Magnetic moments of EuReC2 (Cmcm)

The starting structure is that of DyMoC2 (Pnma), with Dy replaced by Eu, and Mo replaced by Re.

VASP relaxed the atoms and the lattice in PBE+U, with PBE PAW potentials (C, Eu, Re), a 520 eV cutoff, Gaussian smearing of 0.1 eV, U = 6 eV on Eu f and 5×8×2 k-points along the computed cell's own vectors. The spins are collinear and spin–orbit coupling is left out, so no moment has an orbital part. An atom's moment is the part within a sphere round it, so the atoms' moments needn't add up to the cell's. In a test, a search of spin orders like the one below ended with antiparallel spins for three in four known antiferromagnets, and with parallel ones for seven in eight ferromagnets.

Computing times, on virtual CPUs of a shared Intel Xeon server
Method | k-points | Work | Runs | Total CPU time
PBE+U (VASP) | 5×8×2 | 1 cell of 16 atoms, relaxed | 9 | 16 h
A total includes any relaxation, mostly from another method's geometry, and further runs for band edges, spin states, other properties or references, whose cells and meshes can differ.

The atoms moved far, or the cell changed much in shape, as it relaxed. So its bonds may not be those of the starting structure. The PBE+U formation energy is against the pure elements, each relaxed by the same method, and has no fitted corrections. In a test on known compounds, such values lay typically 0.05 eV per atom from measured enthalpies, and over 0.18 in one case of ten.

The crystal is orthorhombic, Cmcm (No. 63), with a = 3.465 Å, b = 12.475 Å, c = 5.938 Å. These and the sites are of the conventional cell, and the computed one has 16 atoms.

Element | Site | Position | Spin moment in PBE+U (μB)
C | 4a | 0, 0, 0 | −0.02
C | 4c | 0, 0.3243, 1/4 | −0.03
Eu | 4c | 0, 0.6373, 1/4 | 6.67
Re | 4c | 0, 0.0978, 3/4 | 0.02

Net spin moment of the 16-atom cell: PBE+U gives 27.92 μB
Formation energy: PBE+U gives 0.112 eV/atom
Volume: PBE+U gives 16.04 Å³ per atom

In PBE+U the state given has parallel spins, and no gap or one of under 0.1 eV. Its spins started with sizes of 7 μB on Eu. The crystal was first relaxed from a start with parallel spins, and two other patterns of signs were then tried at that geometry. The first state is the one given. The nearest other had antiparallel spins that cancel, and lay within 1 meV per atom of Eu of it, above or below. So small a difference leaves the true order open. The relaxation kept the symmetry of the atoms and their starting spins. Any distortions of under 0.02 Å were then averaged out. The crystal started in the space group Pnma and ended in Cmcm.

As the formation energy is positive, the crystal is unstable against its elements in this method.